Ga5Al3Sb4As4 (Amm2)

Ga5Al3Sb4As4 was built from Ga5Al3Sb8 (Amm2; itself made from GaSb by substitution) by replacing 50% of the Sb by As in an ordered pattern.

We optimised the atoms and lattice with plane-wave HSE06 in our DFT code, keeping the symmetry. For comparison we relaxed it with r2SCAN (our DFT code) and the machine-learned potential PET-OMAD-S.

Computing times, on virtual CPUs of a shared AMD EPYC server
Method | k-points | One run
HSE06 (our DFT code) | 4×2×2 | 2 min on 2 CPUs
r2SCAN (our DFT code) | 6×3×3 | 2.4 min on 1 CPU
TPSS (VASP) | 6×3×3 | not given
TM (VASP) | 6×3×3 | not given
M06-SX (VASP) | 4×2×2 | not given
PET-OMAD-S | n/a | under 1 s on 1 CPU
One run is the wall time to compute the 16-atom cell from scratch, at fixed geometry with those k-points, plus any analysis of its bands, orbitals and charges, which differs between methods. Semilocal runs correct the energies, forces and stresses of HSE06 (our DFT code) for a coarse k-mesh, and a single run's time leaves them out.

Spin-orbit coupling is left out of the properties listed below, though the crystal holds Sb. The HSE06 k-mesh is coarse, which can put its gap about 0.05 eV off.

data_Ga5Al3Sb4As4
_symmetry_space_group_name_H-M 'Amm2'
_symmetry_Int_Tables_number 38
_cell_length_a 4.184
_cell_length_b 16.737
_cell_length_c 11.85
_cell_angle_alpha 90
_cell_angle_beta 90
_cell_angle_gamma 90
loop_
_atom_site_label
_atom_site_fract_x
_atom_site_fract_y
_atom_site_fract_z
Al1 0 0.125 0.3846
Al2 0.5 0 0.6159
Ga1 0 0.375 0.3832
Ga2 0.5 0 0.116
Ga3 0.5 0.2497 0.1167
As1 0.5 0.3749 0.4997
Sb1 0 0 0.2495
As2 0.5 0.1251 0.5
Sb2 0 0.2499 0.2499
Sb3 0 0 0.7504

At 0 K, HSE06 finds no imaginary vibration at the zone centre. Its HSE06 energy of mixing from Ga5Al3Sb8 and Ga5Al3As8 in the Amm2 structure is +35 meV/atom.

Property | Method and value
Band gap (eV) | HSE06 gives 0.92, r2SCAN gives 0.61
Formation energy (eV/atom) | HSE06 gives −0.359, r2SCAN gives −0.345, PET-OMAD-S gives −0.213
Volume per atom (Å³) | HSE06 gives 25.93, r2SCAN gives 25.85, PET-OMAD-S gives 25.68
Bulk modulus (GPa) | PET-OMAD-S gives 55

In HSE06 the gap is direct. LDA in the program GPAW disagrees on the band gap, giving 0.11 eV. Local-orbital LDA in the program CP2K disagrees on the band gap, giving 0.13 eV.